Relaxed structures: Ga4TeSe3

A uniaxial stress strained Ga4TeSe3 along [1-100]. Positive strain is tensile. The atoms and the rest of the lattice relaxed, so that the only stress is the imposed one.

Ga4TeSe3 (P3m1), -1.5% uniaxial strain along [1-100], relaxed in PBE+D3(BJ) (GPAW):
{"group": "Cm", "cell": {"a": 6.585, "b": 3.874, "c": 16.099, "beta": 90.01}, "sites": [["Ga", "2a", 0.3355, 0, 0.0838], ["Ga", "2a", 0.3368, 0, 0.932], ["Ga", "2a", 0.4992, 0.5, 0.4194], ["Ga", "2a", 0.4993, 0.5, 0.5717], ["Se", "2a", 0.0004, 0, 0.1557], ["Se", "2a", 0.1638, 0.5, 0.3477], ["Se", "2a", 0.164, 0.5, 0.6438], ["Te", "2a", 0.0009, 0, 0.8457]]}

Ga4TeSe3 (P3m1), -0.75% uniaxial strain along [1-100], relaxed in PBE+D3(BJ) (GPAW):
{"group": "Cm", "cell": {"a": 6.635, "b": 3.867, "c": 16.07, "beta": 90.01}, "sites": [["Ga", "2a", 0.3344, 0, 0.084], ["Ga", "2a", 0.3351, 0, 0.9319], ["Ga", "2a", 0.4996, 0.5, 0.4192], ["Ga", "2a", 0.4996, 0.5, 0.5719], ["Se", "2a", 0.0002, 0, 0.1557], ["Se", "2a", 0.1653, 0.5, 0.3478], ["Se", "2a", 0.1654, 0.5, 0.6438], ["Te", "2a", 0.0004, 0, 0.8457]]}

Ga4TeSe3 (P3m1), +0.75% uniaxial strain along [1-100], relaxed in PBE+D3(BJ) (GPAW):
{"group": "Cm", "cell": {"a": 6.736, "b": 3.854, "c": 16.006, "beta": 90.0}, "sites": [["Ga", "2a", 0.1677, 0.5, 0.0844], ["Ga", "2a", 0.1683, 0.5, 0.9316], ["Ga", "2a", 0.4996, 0.5, 0.4188], ["Ga", "2a", 0.4996, 0.5, 0.5722], ["Se", "2a", 0.0002, 0, 0.1557], ["Se", "2a", 0.332, 0, 0.3478], ["Se", "2a", 0.3321, 0, 0.6437], ["Te", "2a", 0.0005, 0, 0.8458]]}

Ga4TeSe3 (P3m1), +1.5% uniaxial strain along [1-100], relaxed in PBE+D3(BJ) (GPAW):
{"group": "Cm", "cell": {"a": 6.786, "b": 3.848, "c": 15.971, "beta": 90.0}, "sites": [["Ga", "2a", 0.1687, 0.5, 0.0846], ["Ga", "2a", 0.1699, 0.5, 0.9315], ["Ga", "2a", 0.4992, 0.5, 0.4186], ["Ga", "2a", 0.4992, 0.5, 0.5723], ["Se", "2a", 0.0005, 0, 0.1557], ["Se", "2a", 0.3308, 0, 0.3478], ["Se", "2a", 0.3309, 0, 0.6436], ["Te", "2a", 0.0009, 0, 0.8459]]}

Ga4TeSe3 (P3m1), +1.5% uniaxial strain along [1-100], other dimensions held, relaxed in PBE+D3(BJ) (GPAW):
{"group": "Cm", "cell": {"a": 6.786, "b": 3.86, "c": 16.039, "beta": 90.0}, "sites": [["Ga", "2a", 0.1682, 0.5, 0.0843], ["Ga", "2a", 0.1693, 0.5, 0.9317], ["Ga", "2a", 0.4994, 0.5, 0.4189], ["Ga", "2a", 0.4994, 0.5, 0.5721], ["Se", "2a", 0.0003, 0, 0.155], ["Se", "2a", 0.3313, 0, 0.3485], ["Se", "2a", 0.3313, 0, 0.643], ["Te", "2a", 0.0007, 0, 0.8465]]}
